Relaxed structures: KAu2

In KAu2, a fraction x of the K atoms was replaced by Na. Every composition used one cell of 12 atoms with 4 of these sites, and the atoms and the lattice relaxed.

KAu2 (P63/mmc), relaxed in PBE (VASP):
{"group": "P6_3/mmc", "cell": {"a": 5.767, "c": 9.85}, "sites": [["Au", "2a", 0, 0, 0], ["Au", "6h", 0.1674, 0.3347, 0.25], ["K", "4f", "1/3", "2/3", 0.5623]]}

NaAu2 (P63/mmc), relaxed in PBE (VASP):
{"group": "P6_3/mmc", "cell": {"a": 5.6, "c": 9.269}, "sites": [["Au", "2a", 0, 0, 0], ["Au", "6h", 0.1694, 0.3387, 0.25], ["Na", "4f", "1/3", "2/3", 0.5624]]}
